Relaxed structures: ZrVGe

In ZrVGe, a fraction x of the V atoms was replaced by Cr. Every composition used one cell of 12 atoms with 4 of these sites, and the atoms and the lattice relaxed.

ZrVGe (I4/mmm), relaxed in HSE06:
{"group": "I4/mmm", "cell": {"a": 3.712, "c": 14.524}, "sites": [["Ge", "4e", 0, 0, 0.3741], ["V", "4c", 0, 0.5, 0], ["Zr", "4e", 0, 0, 0.1772]]}

ZrVGe (I4/mmm), relaxed in HISS:
{"group": "I4/mmm", "cell": {"a": 3.696, "c": 14.539}, "sites": [["Ge", "4e", 0, 0, 0.3751], ["V", "4c", 0, 0.5, 0], ["Zr", "4e", 0, 0, 0.178]]}

Zr4V3CrGe4 (C2/m), relaxed in PBEsol:
{"group": "C2/m", "cell": {"a": 5.225, "b": 14.302, "c": 5.226, "beta": 90.61}, "sites": [["Cr", "2c", 0, 0, 0.5], ["Ge", "8j", 0.2479, 0.1263, 0.7486], ["V", "2a", 0, 0, 0], ["V", "2b", 0, 0.5, 0], ["V", "2d", 0, 0.5, 0.5], ["Zr", "8j", 0.2493, 0.3243, 0.7499]]}

Zr4V3CrGe4 (C2/m), relaxed in r2SCAN+rVV10:
{"group": "C2/m", "cell": {"a": 5.259, "b": 14.363, "c": 5.259, "beta": 90.4}, "sites": [["Cr", "2c", 0, 0, 0.5], ["Ge", "8j", 0.2485, 0.1263, 0.7491], ["V", "2a", 0, 0, 0], ["V", "2b", 0, 0.5, 0], ["V", "2d", 0, 0.5, 0.5], ["Zr", "8j", 0.2499, 0.3248, 0.7494]]}

Zr2VCrGe2 (Immm), spin-polarized, relaxed in r2SCAN (doubtful):
{"group": "Immm", "cell": {"a": 3.721, "b": 3.84, "c": 14.444}, "sites": [["Cr", "2d", 0, 0.5, 0], ["Ge", "4i", 0, 0, 0.3725], ["V", "2b", 0, 0.5, 0.5], ["Zr", "4i", 0, 0, 0.1768]]}

Zr2VCrGe2 (Immm), spin-polarized, relaxed in PBEsol:
{"group": "Immm", "cell": {"a": 3.663, "b": 3.725, "c": 14.181}, "sites": [["Cr", "2d", 0, 0.5, 0], ["Ge", "4i", 0, 0, 0.3746], ["V", "2b", 0, 0.5, 0.5], ["Zr", "4i", 0, 0, 0.1746]]}

Zr2VCrGe2 (Immm), spin-polarized, relaxed in r2SCAN+rVV10 (doubtful):
{"group": "Immm", "cell": {"a": 3.707, "b": 3.827, "c": 14.404}, "sites": [["Cr", "2d", 0, 0.5, 0], ["Ge", "4i", 0, 0, 0.3726], ["V", "2b", 0, 0.5, 0.5], ["Zr", "4i", 0, 0, 0.1768]]}

Zr4VCr3Ge4 (C2/m), spin-polarized, unstable to distortion according to a learned potential, relaxed in PBEsol (doubtful):
{"group": "C2/m", "cell": {"a": 5.241, "b": 14.037, "c": 5.241, "beta": 90.92}, "sites": [["Cr", "2a", 0, 0, 0], ["Cr", "2b", 0, 0.5, 0], ["Cr", "2c", 0, 0, 0.5], ["Ge", "8j", 0.2481, 0.1248, 0.7511], ["V", "2d", 0, 0.5, 0.5], ["Zr", "8j", 0.2493, 0.3269, 0.7503]]}

Zr4VCr3Ge4 (C2/m), spin-polarized, unstable to distortion according to a learned potential, relaxed in r2SCAN+rVV10 (doubtful):
{"group": "C2/m", "cell": {"a": 5.397, "b": 14.254, "c": 5.397, "beta": 91.17}, "sites": [["Cr", "2b", 0, 0.5, 0], ["Cr", "2c", 0, 0, 0.5], ["Cr", "2d", 0, 0.5, 0.5], ["Ge", "8j", 0.2485, 0.3734, 0.2514], ["V", "2a", 0, 0, 0], ["Zr", "8j", 0.2489, 0.1754, 0.2495]]}

ZrCrGe (I4/mmm), relaxed in PBEsol:
{"group": "I4/mmm", "cell": {"a": 3.723, "c": 13.754}, "sites": [["Cr", "4c", 0, 0.5, 0], ["Ge", "4e", 0, 0, 0.3761], ["Zr", "4e", 0, 0, 0.1685]]}

ZrCrGe (I4/mmm), relaxed in r2SCAN+rVV10 (doubtful: the cells may be in different spin or electronic states, so their differences needn't come from the stated change):
{"group": "I4/mmm", "cell": {"a": 3.743, "c": 13.821}, "sites": [["Cr", "4c", 0, 0.5, 0], ["Ge", "4e", 0, 0, 0.3755], ["Zr", "4e", 0, 0, 0.1679]]}

ZrCrGe (I4/mmm), relaxed in HSE06:
{"group": "I4/mmm", "cell": {"a": 3.738, "c": 13.814}, "sites": [["Cr", "4c", 0, 0.5, 0], ["Ge", "4e", 0, 0, 0.375], ["Zr", "4e", 0, 0, 0.1681]]}

ZrCrGe (started in I4/mmm), relaxed in HISS:
{"group": "Fmmm", "cell": {"a": 5.271, "b": 5.272, "c": 13.806}, "sites": [["Cr", "8e", 0.25, 0.25, 0], ["Ge", "8i", 0, 0, 0.3742], ["Zr", "8i", 0, 0, 0.1691]]}
